Cd2Zn8Te5SSe4 (Pm)

Cd2Zn8Te5SSe4 was derived from CdZn4S3Se2 (R3m; itself made from ZnS by substitution) by replacing 83.3% of the S by Te in an ordered pattern.

Method
The geometry is from LDA (VASP, 450 eV cutoff) under symmetry constraints. Single-point runs followed with the hybrid HSE06@PBE (GPAW). Values from the machine-learned potential PET-OMat-S follow a separate relaxation.

Computing times, on virtual CPUs of a shared server
Method | k-points | One run
LDA (VASP) | 5×3×1 | not given
r2SCAN (VASP) | 5×3×1 | not given
HSE06@PBE (GPAW) | 3×2×1 | 3.7 min on 6 CPUs
PET-OMat-S | n/a | under 1 s on 1 CPU
One run is the wall time to compute the 20-atom cell from scratch, at fixed geometry with those k-points, plus any analysis of its bands, orbitals and charges, which differs between methods.

Spin-orbit coupling is left out of the properties listed below, though the crystal holds Te. The formation energy's elemental references include the S8 molecule.

Structure
The crystal is monoclinic (Pm). Its primitive cell in fractional coordinates:
a, b, c = 4.142, 7.147, 17.124 Å; α, β, γ = 97.99°, 90°, 90°
Te 0 0.9183 0.7647
Te 0.5 0.4251 0.7598
Te 0.5 0.0114 0.5384
Te 0 0.7713 0.3373
Te 0.5 0.2862 0.3425
S 0 0.5097 0.5392
Zn 0.5 0.774 0.8217
Zn 0 0.2738 0.8148
Zn 0 0.467 0.4034
Zn 0.5 0.9604 0.3871
Zn 0 0.7263 0.1849
Zn 0.5 0.2331 0.189
Zn 0.5 0.4993 0.0009
Zn 0 0.0051 0.0042
Se 0.5 0.8233 0.9636
Se 0 0.3206 0.9581
Se 0.5 0.5475 0.1431
Se 0 0.0516 0.1471
Cd 0 0.844 0.6035
Cd 0.5 0.3854 0.5966

Properties
Property | Method and value
Band gap (eV) | LDA gives 0.40, HSE06@PBE gives 1.42
Formation energy (eV/atom) | LDA gives −0.488, PET-OMat-S gives −0.556
Volume per atom (Å³) | LDA gives 25.10, PET-OMat-S gives 27.41
Bulk modulus (GPa) | PET-OMat-S gives 46

In LDA the gap is direct in this ordered cell; the valence edge is mainly Te p. The force field Stillinger-Weber disagrees on the bulk modulus, giving 67 GPa.

Stability
At 0 K, PET-OMat-S finds no imaginary vibration in a supercell of 40 atoms.